YAuAs2 (P4/nmm)

YAuAs2 was built from YCuAs2 (P4/nmm) by replacing Cu by Au.

Structure relaxed by PBE in the program VASP. Relaxed separately: the machine-learned potential SevenNet-0 and revTPSS (VASP).

Computing times, on virtual CPUs of a shared server
Method | k-points | One run
PBE (VASP) | 10×10×4 | 1.8 min on 2 CPUs
revTPSS (VASP) | 10×10×4 | 2.9 min on 8 CPUs
SevenNet-0 | n/a | under 1 s on 1 CPU
One run is the wall time to compute the 8-atom cell from scratch, at fixed geometry with those k-points, plus any analysis of its bands, orbitals and charges, which differs between methods.

The density of states is a broadened average over interpolated bands, and can be 20% or more from the value at the Fermi level itself.

The crystal is tetragonal (P4/nmm). Its primitive cell in POSCAR format:
YAuAs2
1.0
4.0421 0 0
0 4.0421 0
0 0 10.0757
Au As Y
2 4 2
Direct
0.5 0.5 0.5
0 0 0.5
0 0 0
0.5 0.5 0
0 0.5 0.3057
0.5 0 0.6943
0 0.5 0.7686
0.5 0 0.2314

Property | Method and value
Formation energy (eV/atom) | PBE gives −0.747, SevenNet-0 gives −0.742
Volume per atom (Å³) | PBE gives 20.58, SevenNet-0 gives 20.69, revTPSS gives 19.90
Density of states at E_F (states/eV per atom) | PBE gives 0.32, revTPSS gives 0.29

It has no band gap in PBE.

At 0 K, SevenNet-0 finds it unstable, with imaginary vibration at the zone centre (down to 79i cm⁻¹).